Relaxed structures: InGa3N4

In InGa3N4, every N atom was replaced by P or As. Each began in the structure of InGa3N4, and the atoms and the lattice relaxed within its symmetry.

InGa3P4 (Pm), relaxed in PBE (VASP):
{"group": "Pm", "cell": {"a": 6.524, "b": 3.958, "c": 6.873, "beta": 90.0}, "sites": [["Ga", "1a", 0.0004, 0, 0.662], ["Ga", "1a", 0.4996, 0, 0.3329], ["Ga", "1b", 0.0003, 0.5, 0.1713], ["In", "1b", 0.5022, 0.5, 0.8346], ["P", "1a", 0.3647, 0, 0.6501], ["P", "1a", 0.8699, 0, 0.3324], ["P", "1b", 0.369, 0.5, 0.1819], ["P", "1b", 0.8941, 0.5, 0.8347]]}

InGa3As4 (Pm), relaxed in PBE (VASP):
{"group": "Pm", "cell": {"a": 6.809, "b": 4.129, "c": 7.171, "beta": 90.01}, "sites": [["As", "1a", 0.3652, 0, 0.3487], ["As", "1a", 0.8701, 0, 0.6678], ["As", "1b", 0.3693, 0.5, 0.8189], ["As", "1b", 0.893, 0.5, 0.1654], ["Ga", "1a", 0.0001, 0, 0.3381], ["Ga", "1a", 0.4998, 0, 0.6669], ["Ga", "1b", 0.0003, 0.5, 0.8291], ["In", "1b", 0.5023, 0.5, 0.1652]]}
